Relaxed structures: Ca3ZnCu2O6

The amount of N in Ca3ZnCu2O6 was varied, by putting it in place of one O atom (site 3 of 4) in cells of 48, 24 and 12 atoms. In each cell the atoms and the lattice relaxed.

N substituting for O (site 3 of 4) in Ca3ZnCu2O6 (P2/m), 4.17% N, relaxed in PBE:
48
Lattice="3.9832 0 7.4531 -5.0552 7.8095 -0.0076 -5.0552 -7.8095 -0.0076" pbc="T T T"
O -5.094 -5.857 0.047
Zn -5.056 -3.904 -0.001
O -5.081 -1.947 0.023
Zn -5.06 0.009 0
Zn -0.001 -0.001 0.007
Ca -7.582 1.952 0.006
Ca -2.53 1.952 0.007
Zn -5.06 3.895 0
O -5.081 5.852 0.023
O -5.149 1.952 0.135
O -3.465 -3.895 1.217
O -8.52 -0.009 1.21
O -3.464 -0.006 1.224
O -3.464 3.91 1.224
Ca -4.529 -5.857 2.526
Cu -2.011 -3.904 2.474
O -7.093 -1.955 2.49
Ca -4.521 -1.953 2.519
O -2.037 -1.949 2.498
Cu -7.067 -0.001 2.466
Cu -2.009 0.002 2.471
O -7.105 1.952 2.5
Ca -4.551 1.952 2.52
O -2.061 1.952 2.523
Cu -2.009 3.903 2.471
Ca -4.521 5.858 2.519
O -5.553 -3.875 3.654
O -5.56 -0.008 3.675
O -0.498 -0.03 3.662
O -5.56 3.912 3.675
Ca -1.616 -5.857 4.924
Ca -1.585 -1.949 4.917
Ca -1.609 1.952 4.926
Ca -1.585 5.854 4.917
Cu -4.103 -3.957 4.953
O -4.136 -1.956 4.986
O 0.919 -1.949 4.993
Cu -4.113 0 4.959
Cu 0.952 0.053 4.96
O -4.144 1.952 4.998
Cu -4.113 3.904 4.959
N 0.878 1.952 5.05
O -2.585 -3.888 6.133
O -2.588 0.006 6.131
O 2.47 -0.017 6.141
O -2.588 3.899 6.131
Ca -3.601 -1.956 7.423
Ca 1.454 -1.948 7.43

N substituting for O (site 3 of 4) in Ca3ZnCu2O6 (P2/m), 8.33% N, relaxed in PBE:
24
Lattice="5.0753 3.8844 -0.0093 5.0753 -3.8844 -0.0093 -3.9741 0 -7.4851" pbc="T T T"
Ca -1.422 -1.942 -7.473
Zn 1.096 0.011 -7.481
Zn 1.096 3.874 -7.481
O 1.019 -1.942 -7.383
O 0.962 1.942 -7.299
O -2.332 0.005 -6.307
O 2.743 -0.005 -6.316
Ca 1.626 -1.942 -4.96
Cu -0.921 0.003 -5.004
Cu 4.154 -0.003 -5.013
O 4.083 -1.942 -4.928
Ca 1.615 1.942 -4.949
O 4.07 1.942 -4.929
O 0.636 0.017 -3.865
O 5.712 -0.017 -3.875
Ca 4.533 1.942 -2.563
Ca 4.567 -1.942 -2.54
Cu 2.047 -0.051 -2.52
Cu 7.122 0.051 -2.529
N 1.927 -1.942 -2.365
O 1.937 1.942 -2.408
O 3.611 0.019 -1.391
O 8.686 -0.019 -1.401
Ca 2.529 1.942 -0.024

N substituting for O (site 3 of 4) in Ca3ZnCu2O6 (P2/m), 16.7% N, relaxed in PBE:
12
Lattice="0 -3.5042 0 -5.6071 0 -0.4207 0.5833 0 -8.1366" pbc="T T T"
O 0.436 -1.752 -7.59
O -2.776 0 -7.04
Ca -4.154 -1.752 -5.964
Cu -1.464 0 -5.654
O -1.851 -1.752 -5.246
O 0.079 0 -4.554
Ca -0.824 -1.752 -3.11
N -3.839 -1.752 -2.683
Cu -3.83 0 -2.67
O -1.412 0 -1.597
Zn -5.537 0 -0.695
Ca -2.46 -1.752 -0.261
